Relaxed structures: TaC

Biaxial strain was applied to TaC in the (110) plane. Positive strain is tensile. The atoms and the rest of the lattice relaxed, so that the only stress is the imposed one.

TaC (Fm-3m), relaxed in MS-PBEl (VASP):
{"group": "Fm-3m", "cell": {"a": 4.458}, "sites": [["C", "4b", 0, 0, 0.5], ["Ta", "4a", 0, 0, 0]]}

TaC (Fm-3m), -0.5% biaxial strain in the (110) plane, relaxed in r2SCAN (our DFT code):
{"group": "Immm", "cell": {"a": 3.14, "b": 3.167, "c": 4.44}, "sites": [["C", "2c", 0, 0, 0.5], ["Ta", "2a", 0, 0, 0]]}

TaC (Fm-3m), -0.5% biaxial strain in the (110) plane, relaxed in PBEsol (our DFT code):
{"group": "Immm", "cell": {"a": 3.124, "b": 3.151, "c": 4.418}, "sites": [["C", "2c", 0, 0, 0.5], ["Ta", "2a", 0, 0, 0]]}

TaC (Fm-3m), -0.5% biaxial strain in the (110) plane, relaxed in MS-PBEl (VASP):
{"group": "Immm", "cell": {"a": 3.136, "b": 3.163, "c": 4.435}, "sites": [["C", "2c", 0, 0, 0.5], ["Ta", "2a", 0, 0, 0]]}

TaC (Fm-3m), -0.5% biaxial strain in the (110) plane, relaxed in HSE06 (our DFT code):
{"group": "Immm", "cell": {"a": 3.13, "b": 3.157, "c": 4.427}, "sites": [["C", "2c", 0, 0, 0.5], ["Ta", "2a", 0, 0, 0]]}

TaC (Fm-3m), -0.5% biaxial strain in the (110) plane, relaxed in AM05 (SIESTA):
{"group": "Immm", "cell": {"a": 3.119, "b": 3.146, "c": 4.411}, "sites": [["C", "2c", 0, 0, 0.5], ["Ta", "2a", 0, 0, 0]]}

TaC (Fm-3m), -1% biaxial strain in the (110) plane, relaxed in r2SCAN (our DFT code):
{"group": "Immm", "cell": {"a": 3.124, "b": 3.178, "c": 4.418}, "sites": [["C", "2c", 0, 0, 0.5], ["Ta", "2a", 0, 0, 0]]}

TaC (Fm-3m), -1% biaxial strain in the (110) plane, relaxed in PBEsol (our DFT code):
{"group": "Immm", "cell": {"a": 3.108, "b": 3.162, "c": 4.396}, "sites": [["C", "2c", 0, 0, 0.5], ["Ta", "2a", 0, 0, 0]]}

TaC (Fm-3m), -1% biaxial strain in the (110) plane, relaxed in MS-PBEl (VASP):
{"group": "Immm", "cell": {"a": 3.121, "b": 3.175, "c": 4.413}, "sites": [["C", "2c", 0, 0, 0.5], ["Ta", "2a", 0, 0, 0]]}

TaC (Fm-3m), -1% biaxial strain in the (110) plane, relaxed in HSE06 (our DFT code):
{"group": "Immm", "cell": {"a": 3.115, "b": 3.167, "c": 4.405}, "sites": [["C", "2c", 0, 0, 0.5], ["Ta", "2a", 0, 0, 0]]}

TaC (Fm-3m), -1% biaxial strain in the (110) plane, relaxed in AM05 (SIESTA):
{"group": "Immm", "cell": {"a": 3.103, "b": 3.158, "c": 4.389}, "sites": [["C", "2c", 0, 0, 0.5], ["Ta", "2a", 0, 0, 0]]}

TaC (Fm-3m), -1.5% biaxial strain in the (110) plane, relaxed in r2SCAN (our DFT code):
{"group": "Immm", "cell": {"a": 3.108, "b": 3.189, "c": 4.395}, "sites": [["C", "2c", 0, 0, 0.5], ["Ta", "2a", 0, 0, 0]]}

TaC (Fm-3m), -1.5% biaxial strain in the (110) plane, relaxed in PBEsol (our DFT code):
{"group": "Immm", "cell": {"a": 3.093, "b": 3.173, "c": 4.373}, "sites": [["C", "2c", 0, 0, 0.5], ["Ta", "2a", 0, 0, 0]]}

TaC (Fm-3m), -1.5% biaxial strain in the (110) plane, relaxed in LDA (Quantum ESPRESSO):
{"group": "Immm", "cell": {"a": 3.074, "b": 3.154, "c": 4.348}, "sites": [["C", "2c", 0, 0, 0.5], ["Ta", "2a", 0, 0, 0]]}

TaC (Fm-3m), -1.5% biaxial strain in the (110) plane, relaxed in MS-PBEl (VASP):
{"group": "Immm", "cell": {"a": 3.105, "b": 3.186, "c": 4.391}, "sites": [["C", "2c", 0, 0, 0.5], ["Ta", "2a", 0, 0, 0]]}

TaC (Fm-3m), -1.5% biaxial strain in the (110) plane, relaxed in HSE06 (our DFT code):
{"group": "Immm", "cell": {"a": 3.099, "b": 3.176, "c": 4.383}, "sites": [["C", "2c", 0, 0, 0.5], ["Ta", "2a", 0, 0, 0]]}

TaC (Fm-3m), -1.5% biaxial strain in the (110) plane, relaxed in AM05 (SIESTA):
{"group": "Immm", "cell": {"a": 3.088, "b": 3.168, "c": 4.367}, "sites": [["C", "2c", 0, 0, 0.5], ["Ta", "2a", 0, 0, 0]]}

TaC (Fm-3m), -1.5% biaxial strain in the (110) plane, other dimensions held, relaxed in r2SCAN (our DFT code):
{"group": "Immm", "cell": {"a": 3.108, "b": 3.155, "c": 4.395}, "sites": [["C", "2c", 0, 0, 0.5], ["Ta", "2a", 0, 0, 0]]}

TaC (Fm-3m), -1.5% biaxial strain in the (110) plane, other dimensions held, relaxed in PBEsol (our DFT code):
{"group": "Immm", "cell": {"a": 3.093, "b": 3.14, "c": 4.373}, "sites": [["C", "2c", 0, 0, 0.5], ["Ta", "2a", 0, 0, 0]]}

TaC (Fm-3m), -1.5% biaxial strain in the (110) plane, other dimensions held, relaxed in MS-PBEl (VASP):
{"group": "Immm", "cell": {"a": 3.105, "b": 3.152, "c": 4.391}, "sites": [["C", "2c", 0, 0, 0.5], ["Ta", "2a", 0, 0, 0]]}

TaC (Fm-3m), -1.5% biaxial strain in the (110) plane, other dimensions held, relaxed in HSE06 (our DFT code):
{"group": "Immm", "cell": {"a": 3.099, "b": 3.146, "c": 4.383}, "sites": [["C", "2c", 0, 0, 0.5], ["Ta", "2a", 0, 0, 0]]}

TaC (Fm-3m), -1.5% biaxial strain in the (110) plane, other dimensions held, relaxed in AM05 (SIESTA):
{"group": "Immm", "cell": {"a": 3.088, "b": 3.135, "c": 4.367}, "sites": [["C", "2c", 0, 0, 0.5], ["Ta", "2a", 0, 0, 0]]}
